Relaxed structures: PbSnO3

In PbSnO3 at 5 GPa, every Sn atom was replaced by Ti or Zr. Each began in the structure of PbSnO3, and the atoms and the lattice relaxed at 5 GPa within its symmetry.

PbSnO3 (Pm-3m), at 5 GPa, relaxed in LDA (our DFT code):
{"group": "Pm-3m", "cell": {"a": 3.999}, "sites": [["O", "3c", 0, 0.5, 0.5], ["Pb", "1a", 0, 0, 0], ["Sn", "1b", 0.5, 0.5, 0.5]]}

PbSnO3 (Pm-3m), at 5 GPa, relaxed in rev-vdW-DF2 (VASP):
{"group": "Pm-3m", "cell": {"a": 4.053}, "sites": [["O", "3c", 0, 0.5, 0.5], ["Pb", "1a", 0, 0, 0], ["Sn", "1b", 0.5, 0.5, 0.5]]}

PbSnO3 (Pm-3m), at 5 GPa, relaxed in r2SCAN (VASP):
{"group": "Pm-3m", "cell": {"a": 4.031}, "sites": [["O", "3c", 0, 0.5, 0.5], ["Pb", "1a", 0, 0, 0], ["Sn", "1b", 0.5, 0.5, 0.5]]}

PbSnO3 (Pm-3m), at 5 GPa, relaxed in WC (SIESTA):
{"group": "Pm-3m", "cell": {"a": 4.068}, "sites": [["O", "3c", 0, 0.5, 0.5], ["Pb", "1a", 0, 0, 0], ["Sn", "1b", 0.5, 0.5, 0.5]]}

PbTiO3 (Pm-3m), at 5 GPa, relaxed in LDA (our DFT code):
{"group": "Pm-3m", "cell": {"a": 3.854}, "sites": [["O", "3c", 0, 0.5, 0.5], ["Pb", "1a", 0, 0, 0], ["Ti", "1b", 0.5, 0.5, 0.5]]}

PbTiO3 (Pm-3m), at 5 GPa, relaxed in rev-vdW-DF2 (VASP):
{"group": "Pm-3m", "cell": {"a": 3.905}, "sites": [["O", "3c", 0, 0.5, 0.5], ["Pb", "1a", 0, 0, 0], ["Ti", "1b", 0.5, 0.5, 0.5]]}

PbTiO3 (Pm-3m), at 5 GPa, relaxed in r2SCAN (VASP):
{"group": "Pm-3m", "cell": {"a": 3.897}, "sites": [["O", "3c", 0, 0.5, 0.5], ["Pb", "1a", 0, 0, 0], ["Ti", "1b", 0.5, 0.5, 0.5]]}

PbTiO3 (Pm-3m), at 5 GPa, relaxed in WC (SIESTA):
{"group": "Pm-3m", "cell": {"a": 3.902}, "sites": [["O", "3c", 0, 0.5, 0.5], ["Pb", "1a", 0, 0, 0], ["Ti", "1b", 0.5, 0.5, 0.5]]}

PbZrO3 (Pm-3m), at 5 GPa, relaxed in LDA (our DFT code):
{"group": "Pm-3m", "cell": {"a": 4.073}, "sites": [["O", "3c", 0, 0.5, 0.5], ["Pb", "1a", 0, 0, 0], ["Zr", "1b", 0.5, 0.5, 0.5]]}

PbZrO3 (Pm-3m), at 5 GPa, relaxed in rev-vdW-DF2 (VASP):
{"group": "Pm-3m", "cell": {"a": 4.12}, "sites": [["O", "3c", 0, 0.5, 0.5], ["Pb", "1a", 0, 0, 0], ["Zr", "1b", 0.5, 0.5, 0.5]]}

PbZrO3 (Pm-3m), at 5 GPa, relaxed in r2SCAN (VASP):
{"group": "Pm-3m", "cell": {"a": 4.115}, "sites": [["O", "3c", 0, 0.5, 0.5], ["Pb", "1a", 0, 0, 0], ["Zr", "1b", 0.5, 0.5, 0.5]]}

PbZrO3 (Pm-3m), at 5 GPa, relaxed in WC (SIESTA):
{"group": "Pm-3m", "cell": {"a": 4.114}, "sites": [["O", "3c", 0, 0.5, 0.5], ["Pb", "1a", 0, 0, 0], ["Zr", "1b", 0.5, 0.5, 0.5]]}
